Computed properties of Ru5Ni3 (Im-3m)

The starting structure is that of Fe5Co3 (Im-3m), with Co replaced by Ni and Fe replaced by Ru.

PBEsol: plane-wave DFT (VASP), gave the structure
SevenNet-l3i5: machine-learned potential, relaxed for itself
r2SCAN+rVV10: meta-GGA DFT (VASP), relaxed for itself

Computing times, on virtual CPUs of a shared server
Method | k-points | One run
PBEsol (VASP) | 9×9×9 | 2.8 min on 2 CPUs
r2SCAN+rVV10 (VASP) | 9×9×9 | 8.7 min on 16 CPUs
SevenNet-l3i5 | n/a | under 1 s on 1 CPU
One run is the wall time to compute the 8-atom cell from scratch, at fixed geometry with those k-points, plus any analysis of its bands, orbitals and charges, which differs between methods.

A machine-learned potential finds that this structure, once disturbed, distorts and gains at least 247 meV per atom. The density of states is a broadened average over interpolated bands, and can be 20% or more from the value at the Fermi level itself. Bulk Ru5Ni3 was computed with parallel spins. At its relaxed geometry under PBEsol, the lower of two antiparallel starts ends within 15 meV per magnetic atom, so the true order is left open.

The crystal is cubic, Im-3m (No. 229), with a = 5.843 Å. Its sites are Ni 6b (0, 0, 1/2); Ru 2a (0, 0, 0), 8c (1/4, 1/4, 1/4).

Property | Method and value
Formation energy (eV/atom) | PBEsol gives 0.392, SevenNet-l3i5 gives 0.237
Spin moment per atom (μB) | PBEsol gives 0.08, r2SCAN+rVV10 gives 0.24
Volume per atom (Å³) | PBEsol gives 12.47, SevenNet-l3i5 gives 12.72
Density of states at E_F (states/eV per atom) | PBEsol gives 1.31, r2SCAN+rVV10 gives 1.06

It has no band gap in PBEsol, and the states at the Fermi level are mainly Ru d and Ni d.

At 0 K, SevenNet-l3i5 finds it unstable against strain. In PBEsol it is unstable against its elements.